Relaxed structures: FeGa3

In FeGa3, one Ga atom in 24 (3-fold site) was replaced by N, Na or Re. All runs used one cell of 32 atoms, in which the atoms and the lattice relaxed.

N substituting for Ga (3-fold site) in FeGa3 (P42/mnm), 1 in 24, relaxed in PBEsol:
32
Lattice="-6.1511 6.1511 0 -6.1848 -6.1848 -0.0089 -0.0122 -6.1633 6.4674" pbc="T T T"
Fe -7.154 -1.003 0.006
Fe -5.237 0.914 0.023
Ga -6.071 -3.121 0.078
Ga -9.272 0.08 0.078
Ga -7.14 -5.221 1.481
Ga -11.372 -0.989 1.481
Ga -2.109 -2.109 1.577
Ga -5.245 -0.993 1.57
Ga -7.144 0.906 1.57
Ga -8.328 -2.176 1.68
Ga -4.073 2.078 1.724
N -3.474 -3.474 2.029
Ga -3.201 -6.147 3.146
Ga -6.147 -3.201 3.146
Fe -8.312 -4.1 3.209
Fe -2.223 -4.012 3.211
Ga -0.046 -3.063 3.225
Fe -10.251 -2.161 3.209
Fe -4.012 -2.223 3.211
Ga -3.063 -0.046 3.225
Ga -8.299 -2.148 4.69
Ga -8.335 -8.335 4.836
Ga -10.235 -4.084 4.779
Ga -4.101 -4.101 4.799
Ga -5.25 -7.18 4.936
Ga -7.18 -5.25 4.936
Ga -0.993 -5.197 4.912
Ga -5.197 -0.993 4.912
Ga -3.121 -6.19 6.435
Fe -11.453 -5.302 6.39
Ga -6.19 -3.121 6.435
Fe -7.157 -1.005 6.409

N substituting for Ga (3-fold site) in FeGa3 (P42/mnm), 1 in 24, relaxed in r2SCAN:
32
Lattice="-6.1557 6.1557 0 -6.1993 -6.1993 -0.0176 -0.0126 -6.1683 6.5159" pbc="T T T"
Fe -7.177 -1.021 0.002
Fe -5.239 0.917 0.028
Ga -6.081 -3.138 0.068
Ga -9.294 0.075 0.068
Ga -7.139 -5.231 1.476
Ga -11.386 -0.984 1.476
Ga -2.102 -2.102 1.582
Ga -5.26 -1.005 1.567
Ga -7.161 0.896 1.567
Ga -8.348 -2.192 1.693
Ga -4.074 2.082 1.746
N -3.439 -3.439 2.05
Ga -3.206 -6.161 3.173
Fe -8.318 -4.122 3.226
Fe -2.224 -4.024 3.239
Ga -6.161 -3.206 3.173
Ga -0.048 -3.068 3.25
Fe -10.277 -2.162 3.226
Fe -4.024 -2.224 3.239
Ga -3.068 -0.048 3.25
Ga -8.318 -2.162 4.716
Ga -10.246 -4.09 4.805
Ga -4.113 -4.113 4.829
Ga -8.357 -8.357 4.865
Ga -5.267 -7.19 4.975
Ga -7.19 -5.267 4.975
Ga -0.993 -5.207 4.953
Ga -5.207 -0.993 4.953
Fe -11.473 -5.317 6.407
Fe -7.174 -1.019 6.446
Ga -3.126 -6.195 6.483
Ga -6.195 -3.126 6.483

Na substituting for Ga (3-fold site) in FeGa3 (P42/mnm), 1 in 24, spin-polarized, relaxed in PBEsol:
32
Lattice="-6.1625 6.1625 0 -6.1765 -6.1765 -0.1302 0.0605 -6.102 6.5334" pbc="T T T"
Fe -7.137 -0.975 -0.079
Fe -0.912 -0.912 -0.011
Ga -3.09 -0.007 0
Fe -5.199 0.963 -0.011
Ga -6.169 3.072 0
Na -3.955 -3.955 1.345
Ga -7.12 -5.164 1.5
Ga -11.327 -0.958 1.5
Ga -5.196 -0.99 1.513
Ga -7.153 0.967 1.513
Ga -8.239 -2.076 1.688
Ga -4.008 2.155 1.723
Ga -2.055 -2.055 1.785
Ga -6.119 -9.212 3.163
Ga -9.212 -6.119 3.163
Ga -3.075 -6.076 3.184
Fe -8.245 -4.005 3.208
Ga -6.076 -3.075 3.184
Fe -10.167 -2.083 3.208
Fe -2.036 -3.98 3.286
Fe -3.98 -2.036 3.286
Ga -8.248 -8.248 4.718
Ga -10.218 -4.055 4.708
Ga -4.018 -4.018 4.721
Ga -8.242 -2.079 4.773
Ga -0.974 -5.18 4.874
Ga -5.18 -0.974 4.874
Ga -5.137 -7.079 4.955
Ga -7.079 -5.137 4.955
Fe -11.531 -5.369 6.298
Ga -6.193 -9.238 6.382
Ga -9.238 -6.193 6.382

Re substituting for Ga (3-fold site) in FeGa3 (P42/mnm), 1 in 24, spin-polarized, relaxed in PBEsol:
32
Lattice="-6.1727 6.1727 0 -6.1536 -6.1536 0.012 0.0033 -6.1694 6.4771" pbc="T T T"
Fe -7.11 -0.937 0.031
Fe -0.925 -0.925 0.007
Ga -3.051 0.062 0.008
Fe -5.199 0.974 0.023
Ga -6.111 3.122 0.008
Ga -6.111 -3.04 0.075
Ga -9.212 0.062 0.075
Ga -2.283 -2.283 1.461
Ga -7.076 -5.194 1.603
Ga -11.367 -0.903 1.603
Ga -5.18 -0.936 1.567
Ga -7.108 0.993 1.567
Ga -8.277 -2.105 1.734
Ga -4.052 2.121 1.737
Re -4.175 -4.175 1.763
Ga -3.152 -6.137 3.171
Fe -2.147 -3.993 3.227
Ga -6.137 -3.152 3.171
Fe -3.993 -2.147 3.227
Ga -6.176 -9.189 3.26
Ga -9.189 -6.176 3.26
Fe -8.289 -4.036 3.267
Fe -10.208 -2.116 3.267
Ga -4.074 -4.074 4.749
Ga -8.262 -8.262 4.805
Ga -10.19 -4.018 4.796
Ga -8.252 -2.08 4.759
Ga -0.978 -5.198 4.898
Ga -5.198 -0.978 4.898
Ga -5.18 -7.121 4.976
Ga -7.121 -5.18 4.976
Fe -11.376 -5.203 6.439

Re substituting for Ga (3-fold site) in FeGa3 (P42/mnm), 1 in 24, spin-polarized, relaxed in r2SCAN (doubtful):
32
Lattice="-6.205 6.205 0 -6.1845 -6.1845 0.0218 -0.0011 -6.2061 6.5166" pbc="T T T"
Fe -7.157 -0.952 0.033
Fe -0.957 -0.957 0.019
Ga -3.069 0.065 0.006
Fe -5.213 0.992 0.02
Ga -6.14 3.136 0.006
Ga -6.143 -3.053 0.085
Ga -9.258 0.062 0.085
Ga -2.304 -2.304 1.47
Ga -7.109 -5.233 1.605
Ga -11.438 -0.904 1.605
Ga -5.211 -0.924 1.567
Ga -7.129 0.994 1.567
Re -4.173 -4.173 1.823
Ga -8.328 -2.123 1.759
Ga -4.069 2.136 1.752
Ga -3.187 -6.178 3.198
Fe -2.146 -4.044 3.244
Ga -6.178 -3.187 3.198
Fe -4.044 -2.146 3.244
Ga -6.202 -9.233 3.289
Ga -9.233 -6.202 3.289
Fe -8.324 -4.065 3.29
Fe -10.27 -2.119 3.29
Ga -8.303 -8.303 4.831
Ga -4.091 -4.091 4.781
Ga -10.241 -4.037 4.813
Ga -8.305 -2.1 4.782
Ga -5.214 -7.157 5.014
Ga -7.157 -5.214 5.014
Ga -0.976 -5.25 4.957
Ga -5.25 -0.976 4.957
Fe -11.406 -5.201 6.496
